Relaxed structures: SnSi4

Biaxial strain was applied to SnSi4 in the (0001) plane. Positive strain is tensile. The atoms and the rest of the lattice relaxed, so that the only stress is the imposed one.

SnSi4 (R3m), -0.75% biaxial strain in the (0001) plane, relaxed in PBEsol:
{"group": "R3m", "cell": {"a": 3.963, "c": 49.339}, "sites": [["Si", "3a", 0, 0, 0.098], ["Si", "3a", 0, 0, 0.1454], ["Si", "3a", 0, 0, 0.3541], ["Si", "3a", 0, 0, 0.552], ["Si", "3a", 0, 0, 0.7021], ["Si", "3a", 0, 0, 0.7499], ["Si", "3a", 0, 0, 0.9001], ["Si", "3a", 0, 0, 0.9474], ["Sn", "3a", 0, 0, 0.3016], ["Sn", "3a", 0, 0, 0.4995]]}

SnSi4 (R3m), +0.75% biaxial strain in the (0001) plane, relaxed in PBEsol:
{"group": "R3m", "cell": {"a": 4.023, "c": 48.976}, "sites": [["Si", "3a", 0, 0, 0.0523], ["Si", "3a", 0, 0, 0.1001], ["Si", "3a", 0, 0, 0.2499], ["Si", "3a", 0, 0, 0.2981], ["Si", "3a", 0, 0, 0.4479], ["Si", "3a", 0, 0, 0.6459], ["Si", "3a", 0, 0, 0.8542], ["Si", "3a", 0, 0, 0.902], ["Sn", "3a", 0, 0, 0.5008], ["Sn", "3a", 0, 0, 0.6989]]}

SnSi4 (R3m), +1.5% biaxial strain in the (0001) plane, relaxed in PBEsol:
{"group": "R3m", "cell": {"a": 4.052, "c": 48.816}, "sites": [["Si", "3a", 0, 0, 0.098], ["Si", "3a", 0, 0, 0.146], ["Si", "3a", 0, 0, 0.3541], ["Si", "3a", 0, 0, 0.5522], ["Si", "3a", 0, 0, 0.7019], ["Si", "3a", 0, 0, 0.7501], ["Si", "3a", 0, 0, 0.8999], ["Si", "3a", 0, 0, 0.9479], ["Sn", "3a", 0, 0, 0.301], ["Sn", "3a", 0, 0, 0.499]]}

SnSi4 (R3m), +1.5% biaxial strain in the (0001) plane, other dimensions held, relaxed in PBEsol:
{"group": "R3m", "cell": {"a": 4.052, "c": 49.147}, "sites": [["Si", "3a", 0, 0, 0.0981], ["Si", "3a", 0, 0, 0.1459], ["Si", "3a", 0, 0, 0.354], ["Si", "3a", 0, 0, 0.5521], ["Si", "3a", 0, 0, 0.7019], ["Si", "3a", 0, 0, 0.7501], ["Si", "3a", 0, 0, 0.9], ["Si", "3a", 0, 0, 0.9478], ["Sn", "3a", 0, 0, 0.301], ["Sn", "3a", 0, 0, 0.4991]]}
